Relaxed structures: HfZr3Se8

In HfZr3Se8, every Zr atom was replaced by Ti or Sn. Each began in the structure of HfZr3Se8, and the atoms and the lattice relaxed within its symmetry.

HfTi3Se8 (Cmmm), held on the lattice of HfZr3Se8, spin-polarized, relaxed in PBEsol (VASP):
{"group": "Cmmm", "cell": {"a": 8.294, "b": 13.233, "c": 4.929}, "sites": [["Hf", "2c", 0, 0.5, 0.5], ["Se", "4i", 0, 0.1161, 0], ["Se", "4i", 0, 0.3816, 0], ["Se", "8q", 0.2421, 0.1342, 0.5], ["Ti", "2d", 0, 0, 0.5], ["Ti", "4e", 0.25, 0.25, 0]]}
